Relaxed structures: ZrCo3Ni3Ge6

One point defect at a time was put into ZrCo3Ni3Ge6: Co vacancy; Ni vacancy. The perfect cell has 39 atoms. Its lattice was held, and the atoms relaxed.

ZrCo3Ni3Ge6 (P31m), relaxed in r2SCAN:
{"group": "P31m", "cell": {"a": 5.057, "c": 7.695}, "sites": [["Co", "3c", 0, 0.4996, 0.7503], ["Ge", "1a", 0, 0, 0.3375], ["Ge", "1a", 0, 0, 0.6579], ["Ge", "2b", "1/3", "2/3", 0.5043], ["Ge", "2b", "1/3", "2/3", 0.9981], ["Ni", "3c", 0, 0.5002, 0.2507], ["Zr", "1a", 0, 0, 0.9968]]}

ZrCo3Ni3Ge6 (P31m), relaxed in PBEsol:
{"group": "P31m", "cell": {"a": 5.026, "c": 7.697}, "sites": [["Co", "3c", 0, 0.4998, 0.7511], ["Ge", "1a", 0, 0, 0.3378], ["Ge", "1a", 0, 0, 0.6581], ["Ge", "2b", "1/3", "2/3", 0.5041], ["Ge", "2b", "1/3", "2/3", 0.9981], ["Ni", "3c", 0, 0.5001, 0.2498], ["Zr", "1a", 0, 0, 0.9968]]}

ZrCo3Ni3Ge6 (P31m), relaxed in r2SCAN+rVV10:
{"group": "P31m", "cell": {"a": 5.037, "c": 7.682}, "sites": [["Co", "3c", 0, 0.5005, 0.2496], ["Ge", "1a", 0, 0, 0.3422], ["Ge", "1a", 0, 0, 0.6623], ["Ge", "2b", "1/3", "2/3", 0.0019], ["Ge", "2b", "1/3", "2/3", 0.4958], ["Ni", "3c", 0, 0.4998, 0.7494], ["Zr", "1a", 0, 0, 0.0031]]}

A neutral Co vacancy in ZrCo3Ni3Ge6 (P31m), 39-atom cell, relaxed in r2SCAN:
38
Lattice="-7.5858 4.3797 0 -7.5858 -4.3797 0 5.0572 0 7.6947" pbc="T T T"
Ni -6.314 -2.179 1.88
Ni -3.802 -2.174 1.933
Ni -7.583 0.006 1.909
Ni -2.542 -0.001 1.88
Ni -6.324 2.194 1.893
Ni -3.8 2.191 1.909
Ni -8.843 -2.202 2.025
Ni -12.625 -0.003 1.954
Ni -8.857 2.173 1.954
Ge -10.115 0.001 2.608
Ge -5.067 0.016 2.603
Ge 0.01 -0.017 2.608
Ge -5.07 -2.921 3.885
Ge -7.601 -1.471 3.916
Ge -2.522 -1.449 3.885
Ge -7.583 1.459 3.884
Ge -2.512 1.467 3.916
Ge -5.058 2.917 3.884
Ge -10.104 -0.018 5.064
Ge -5.057 -0.001 5.07
Ge -0.012 0.02 5.063
Co -6.357 -2.244 5.766
Co -3.786 -2.201 5.756
Co -1.264 -2.188 5.822
Co -7.656 -0.004 5.766
Co -2.464 0.004 5.766
Co 2.527 0 5.822
Co -6.325 2.196 5.759
Co -3.754 2.249 5.766
Ge -2.466 1.502 7.608
Ge -0.068 2.886 7.608
Zr -2.545 -4.351 7.674
Ge -5.052 -2.876 7.684
Ge -2.569 -1.442 7.684
Zr -5.055 -0.003 7.674
Zr 0.016 -0.028 7.661
Ge -7.556 1.425 7.677
Ge -5.042 2.876 7.677

A neutral Co vacancy in ZrCo3Ni3Ge6 (P31m), 39-atom cell, relaxed in PBEsol:
38
Lattice="-7.5385 4.3523 0 -7.5385 -4.3523 0 5.0256 0 7.6974" pbc="T T T"
Ni -6.276 -2.165 1.884
Ni -3.777 -2.162 1.923
Ni -12.551 -0.004 1.944
Ni -7.535 0.006 1.904
Ni -2.525 0.001 1.884
Ni -8.798 2.162 1.944
Ni -6.284 2.179 1.895
Ni -3.776 2.177 1.904
Ni -8.788 -2.188 1.999
Ge -10.052 0.002 2.61
Ge -5.034 0.015 2.608
Ge 0.009 -0.016 2.613
Ge -5.036 -2.902 3.884
Ge -7.564 -1.464 3.916
Ge -2.507 -1.441 3.884
Ge -7.537 1.446 3.884
Ge -2.489 1.466 3.916
Ge -5.022 2.898 3.884
Ge -10.043 -0.014 5.073
Ge -5.025 -0.001 5.074
Ge -0.01 0.017 5.072
Co -6.318 -2.224 5.769
Co -3.764 -2.185 5.767
Co -1.254 -2.172 5.83
Co -7.61 -0.008 5.774
Co -2.453 0.008 5.769
Co 2.508 0 5.83
Co -6.281 2.174 5.767
Co -3.727 2.234 5.774
Ge -2.444 1.493 7.611
Ge -0.07 2.863 7.611
Zr -2.533 -4.318 7.682
Ge -5.028 -2.859 7.685
Ge -2.548 -1.427 7.685
Zr -5.024 -0.003 7.676
Zr 0.02 -0.035 7.67
Ge -7.512 1.413 7.68
Ge -5.007 2.86 7.68

A neutral Co vacancy in ZrCo3Ni3Ge6 (P31m), 39-atom cell, relaxed in r2SCAN+rVV10:
38
Lattice="-7.5562 4.3626 0 -7.5562 -4.3626 0 5.0375 0 7.6822" pbc="T T T"
Ni -6.29 -2.17 1.881
Ni -3.787 -2.166 1.929
Ni -12.577 -0.003 1.947
Ni -7.553 0.006 1.906
Ni -2.532 -0.001 1.881
Ni -8.821 2.165 1.947
Ni -6.299 2.185 1.893
Ni -3.785 2.182 1.906
Ni -8.809 -2.193 2.012
Ge -10.076 0.002 2.604
Ge -5.047 0.016 2.602
Ge 0.01 -0.017 2.605
Ge -5.049 -2.91 3.878
Ge -7.577 -1.467 3.911
Ge -2.512 -1.445 3.878
Ge -7.555 1.452 3.877
Ge -2.497 1.466 3.911
Ge -5.036 2.906 3.877
Ge -10.064 -0.019 5.055
Ge -5.037 -0.001 5.061
Ge -0.013 0.022 5.054
Co -3.772 -2.192 5.748
Co -6.3 2.187 5.75
Co -6.334 -2.235 5.756
Co -1.259 -2.18 5.812
Co -7.627 -0.006 5.757
Co -2.454 0.005 5.756
Co 2.517 0 5.812
Co -3.738 2.24 5.757
Ge -2.453 1.496 7.596
Ge -0.069 2.873 7.596
Zr -2.536 -4.333 7.662
Ge -5.035 -2.865 7.671
Ge -2.557 -1.435 7.671
Zr -5.036 -0.003 7.661
Zr 0.017 -0.029 7.65
Ge -7.527 1.42 7.664
Ge -5.022 2.866 7.664

A neutral Ni vacancy in ZrCo3Ni3Ge6 (P31m), 39-atom cell, relaxed in r2SCAN:
38
Lattice="-7.5858 4.3797 0 -7.5858 -4.3797 0 5.0572 0 7.6947" pbc="T T T"
Ge -12.648 -1.417 0.026
Ge -12.648 1.417 0.026
Ni -6.325 -2.278 1.936
Ni -3.791 -2.273 1.933
Ni -8.851 -2.192 1.91
Ni -7.56 0 1.934
Ni -2.551 0 1.939
Ni -8.851 2.192 1.91
Ni -6.325 2.278 1.936
Ni -3.791 2.273 1.933
Ge -10.117 0 2.587
Ge -5.059 0 2.59
Ge 0 0 2.587
Ge -5.052 -2.905 3.866
Ge -2.545 -1.464 3.879
Ge -7.576 -1.448 3.879
Ge -7.576 1.448 3.879
Ge -2.545 1.464 3.879
Ge -5.052 2.905 3.866
Ge -10.101 0 5.047
Ge -0.003 0 5.048
Ge -5.067 0 5.062
Co -1.253 -2.174 5.748
Co 2.54 0 5.682
Co -1.253 2.174 5.748
Co -6.325 -2.187 5.791
Co -3.796 -2.18 5.821
Co -7.593 0 5.813
Co -2.542 0 5.774
Co -6.325 2.187 5.791
Co -3.796 2.18 5.821
Ge -2.491 -1.46 7.688
Ge 2.5 -1.44 7.679
Zr -10.139 0 7.654
Zr -5.032 0 7.664
Zr 0.001 0 7.669
Ge 2.5 1.44 7.679
Ge -2.491 1.46 7.688

A neutral Ni vacancy in ZrCo3Ni3Ge6 (P31m), 39-atom cell, relaxed in PBEsol:
38
Lattice="-7.5385 4.3523 0 -7.5385 -4.3523 0 5.0256 0 7.6974" pbc="T T T"
Ge -12.568 -1.398 0.03
Ge -12.568 1.398 0.03
Ni -6.284 -2.262 1.929
Ni -3.768 -2.256 1.929
Ni -8.796 -2.178 1.905
Ni -7.51 0 1.927
Ni -2.538 0 1.931
Ni -8.796 2.178 1.905
Ni -6.284 2.262 1.929
Ni -3.768 2.256 1.929
Ge -10.063 0 2.588
Ge -5.027 0 2.593
Ge 0.01 0 2.589
Ge -5.023 -2.899 3.862
Ge -2.525 -1.453 3.879
Ge -7.53 -1.443 3.877
Ge -7.53 1.443 3.877
Ge -2.525 1.453 3.879
Ge -5.023 2.899 3.862
Ge -10.037 0 5.05
Ge -5.036 0 5.064
Ge -0.004 0 5.055
Co 2.525 0 5.703
Co -6.285 -2.171 5.8
Co -3.773 -2.166 5.822
Co -1.247 -2.164 5.761
Co -7.545 0 5.811
Co -2.525 0 5.786
Co -6.285 2.171 5.8
Co -3.773 2.166 5.822
Co -1.247 2.164 5.761
Ge -2.477 -1.454 7.691
Ge 2.484 -1.435 7.683
Zr -4.996 0 7.665
Zr 0.001 0 7.673
Zr 4.996 0 7.654
Ge 2.484 1.435 7.683
Ge -2.477 1.454 7.691

A neutral Ni vacancy in ZrCo3Ni3Ge6 (P31m), 39-atom cell, relaxed in r2SCAN+rVV10:
38
Lattice="-7.5562 4.3626 0 -7.5562 -4.3626 0 5.0375 0 7.6822" pbc="T T T"
Ge -12.599 -1.408 0.028
Ge -12.599 1.408 0.028
Ni -6.3 -2.27 1.931
Ni -3.776 -2.265 1.93
Ni -8.816 -2.183 1.907
Ni -7.53 0 1.93
Ni -2.542 0 1.934
Ni -8.816 2.183 1.907
Ni -6.3 2.27 1.931
Ni -3.776 2.265 1.93
Ge -10.08 0 2.584
Ge -5.039 0 2.587
Ge 0.003 0 2.586
Ge -5.033 -2.899 3.858
Ge -2.534 -1.457 3.872
Ge -7.546 -1.444 3.871
Ge -7.546 1.444 3.871
Ge -2.534 1.457 3.872
Ge -5.033 2.899 3.858
Ge -10.06 0 5.039
Ge -0.004 0 5.041
Ge -5.048 0 5.051
Co -1.248 -2.166 5.741
Co 2.529 0 5.679
Co -1.248 2.166 5.741
Co -6.3 -2.177 5.782
Co -3.781 -2.172 5.809
Co -7.563 0 5.8
Co -2.533 0 5.766
Co -6.3 2.177 5.782
Co -3.781 2.172 5.809
Zr 5.012 0 7.642
Ge -2.482 -1.455 7.675
Ge 2.49 -1.436 7.667
Zr -5.012 0 7.651
Zr 0.001 0 7.658
Ge 2.49 1.436 7.667
Ge -2.482 1.455 7.675
